Tetragonal TaZr4TiN6 from first principles

TaZr4TiN6 was derived from HfZr4TiN6 (P4mm; itself made from ZrN by substitution) by replacing Hf by Ta.

We optimised the atoms and lattice with plane-wave r2SCAN in our DFT code, keeping the symmetry. We then ran the hybrid HSE06 (our DFT code) on the result. For comparison we relaxed it with PBEsol (our DFT code) and the machine-learned potential PET-OMat-S.

Computing times, on virtual CPUs of a shared AMD EPYC server
Method | k-points | One run
r2SCAN (our DFT code) | 10×10×3 | 76 s on 1 CPU
r2SCAN (VASP) | 10×10×3 | not given
PBEsol (our DFT code) | 10×10×3 | 44 s on 1 CPU
r2SCAN+D3(BJ)-ATM (our DFT code) | 10×10×3 | 59 s on 1 CPU
HSE06 (our DFT code) | 10×10×3 | 2.6 min on 6 CPUs
PET-OMat-S | n/a | under 1 s on 1 CPU
One run is the wall time to compute the 12-atom cell from scratch, at fixed geometry with those k-points, plus any analysis of its bands, orbitals and charges, which differs between methods.

HSE06 tends to make a metal's bands too wide and its moments too large, so a GGA is often nearer to measurement. The density of states is a broadened average over interpolated bands, and can be 20% or more from the value at the Fermi level itself.

The crystal is tetragonal (P4mm). Its primitive cell in POSCAR format:
TaZr4TiN6
1.0
3.1873 0 0
0 3.1873 0
0 0 13.5085
N Ti Zr Ta
6 1 4 1
Direct
0 0 0.9962
0.5 0.5 0.169
0 0 0.3401
0.5 0.5 0.5059
0 0 0.663
0.5 0.5 0.8261
0.5 0.5 0.6618
0 0 0.168
0.5 0.5 0.3396
0 0 0.8237
0.5 0.5 0.9983
0 0 0.5083

Property | r2SCAN | HSE06 | PBEsol | PET-OMat-S
Formation energy (eV/atom) | −1.761 | n/a | −1.764 | −1.641
Volume per atom (Å³) | 11.44 | n/a | 11.20 | 11.54
Bulk modulus (GPa) | n/a | n/a | 282 | 251
Density of states within 0.4 eV of E_F (states/eV per atom) | 0.36 | 0.30 | 0.36 | n/a
Shear modulus (GPa) | n/a | n/a | 160 | 124
Debye temperature from elasticity (K) | n/a | n/a | 647 | 574
Highest phonon at Γ (cm⁻¹) | n/a | n/a | 635 | 616

It has no band gap in r2SCAN, and the states at the Fermi level are mainly Zr d and Ti d. It has none in HSE06 either.

At 0 K, PBEsol finds an imaginary vibration in a supercell of 384 atoms, which may only come from too few k-points.